Computed properties of Rb2MnCl5Br (I4mm)

Rb2MnCl5Br was built from Cs2MnCl5Br (I4mm) by replacing Cs by Rb.

Our DFT code relaxed the cell in HSE06, with our DFT code's soft PAW datasets, plane waves to 420 eV, Gaussian smearing of 0.02 eV, and energies, forces and stresses corrected to twice the k-points along each axis by r2SCAN's change. A copy was also relaxed with r2SCAN (our DFT code) and the machine-learned potential MACE-MPA-0.

Computing times, on virtual CPUs of a shared AMD EPYC server
Method | k-points | One run
HSE06 (our DFT code) | 3×3×3 | 78 s on 2 CPUs
r2SCAN (our DFT code) | 5×5×5 | 84 s on 1 CPU
r2SCAN+rVV10 (our DFT code) | 5×5×5 | 45 s on 1 CPU
SCAN+rVV10 (VASP) | 5×5×5 | not given
r2SCAN0 (our DFT code) | 3×3×3 | 82 s on 2 CPUs
MACE-MPA-0 | n/a | under 1 s on 1 CPU
PBEsol+DMFT (w2dynamics) | 6×6×6 | not given
One run is the wall time to compute the 9-atom cell from scratch, at fixed geometry with those k-points, plus any analysis of its bands, orbitals and charges, which differs between methods. Semilocal runs correct the energies, forces and stresses of HSE06 (our DFT code) and r2SCAN0 (our DFT code) for a coarse k-mesh, and a single run's time leaves them out. DMFT's k-points and times are for primitive cells, which can have fewer atoms, and one run covers its bands and all the iterations of its loop.

The formation energy's elemental references include the Br2 molecule and antiferromagnetic fcc Mn. Bulk Rb2MnCl5Br was computed with parallel spins. At its relaxed geometry under PBEsol, the lower of two antiparallel starts ends within 15 meV per magnetic atom, so the true order is left open.

Tetragonal, I4mm (No. 107), with a = 7.221 Å, c = 10.121 Å
Cl 2a (0, 0, 0.9781), 8c (0.277, 0.277, 0.2495)
Mn 2a (0, 0, 0.7519)
Br 2a (0, 0, 0.5091)
Rb 4b (0, 1/2, 0.4996)

Mn has 1 Br at 2.46 and 5 Cl at 2.28 to 2.29 Å.

At 0 K, HSE06 finds no imaginary vibration at the zone centre.

Property | Method and value
Band gap (eV) | HSE06 gives 1.68, r2SCAN gives 0.99
Formation energy (eV/atom) | HSE06 gives −1.490, r2SCAN gives −1.711, MACE-MPA-0 gives −1.533
Spin moment per atom (μB) | HSE06 gives 0.33, r2SCAN gives 0.33
Volume per atom (Å³) | HSE06 gives 29.32, r2SCAN gives 27.87, MACE-MPA-0 gives 29.55
Bulk modulus (GPa) | MACE-MPA-0 gives 12
Harmonic-mean electron mass (m_e) | r2SCAN gives 0.841

r2SCAN0 typically makes a semiconductor's gap 0.7 eV too wide. The hybrid r2SCAN0 in our DFT code disagrees on the band gap, giving 2.32 eV. Dynamical mean-field theory (PBEsol+DMFT in w2dynamics; U = 6.8 eV and J = 0.76 eV on Mn d; a static U of 3 eV on Br p and 4 eV on Cl p) describes the paramagnet at 600 K. Such results depend on U and J, and a gap is typically 0.6 eV off. The paramagnet is an insulator, whose states are 4% Mn d just below the gap and 39% just above. It has a gap of about 1.6 eV and unscreened d moments of up to 3.3 μB.